AgAuGa2S4 (I-4)

This crystal was modelled from AgGaS2 (I-42d) by making a 1 + 1 superlattice of Ag and Au (001) planes.

How was it computed?
Structure relaxed by PBEsol in the program GPAW. Also run on that structure: the hybrid HSE06 (VASP). Relaxed separately: the machine-learned potential PET-MAD-S 1.6.

Computing times, on virtual CPUs of a shared Intel Xeon server
Method | k-points | One run
PBEsol (GPAW) | 5×5×5 | 2.4 min on 2 CPUs
r2SCAN (VASP) | 5×5×5 | not given
mTASK (VASP) | 5×5×5 | not given
PBE0 (VASP) | 3×3×3 | not given
HSE06 (VASP) | 3×3×3 | not given
PET-MAD-S 1.6 | n/a | under 1 s on 1 CPU
One run is the wall time to compute the 8-atom cell from scratch, at fixed geometry with those k-points, plus any analysis of its bands, orbitals and charges, which differs between methods.

A machine-learned potential finds that this structure, once disturbed, distorts and gains at least 15 meV per atom. The formation energy's elemental references include the S8 molecule.

What does the calculation predict?
Property | Method and value
Band gap (eV) | PBEsol gives 0.31, HSE06 gives 1.47
Formation energy (eV/atom) | PBEsol gives −0.449, PET-MAD-S 1.6 gives −0.559
Volume per atom (Å³) | PBEsol gives 21.18, PET-MAD-S 1.6 gives 21.35
Harmonic-mean electron mass (m_e) | PBEsol gives 0.069
Harmonic-mean hole mass (m_e) | PBEsol gives 0.17

In PBEsol the gap is direct. mTASK in the program VASP disagrees on the harmonic-mean hole mass, giving 0.52 m_e. PBE0 typically makes a semiconductor's gap 0.5 eV too wide. The hybrid PBE0 in the program VASP disagrees on the band gap, giving 2.11 eV.

What is known of its stability?
At 0 K, PET-MAD-S 1.6 finds it unstable, with imaginary vibration at the zone centre (down to 38i cm⁻¹).

Where are the atoms?
The crystal is tetragonal (I-4). Its primitive cell in extended XYZ format, in Å:
8
Lattice="5.6399 0 0 0 5.6399 0 2.82 2.82 5.3259" pbc="T T T"
S 4.234 4.381 3.99
S 1.561 4.225 1.336
S 7.045 6.899 3.99
S 4.079 1.415 1.336
Ga 2.82 5.64 2.663
Ga 2.82 2.82 0
Au 5.64 2.82 2.663
Ag 0 0 0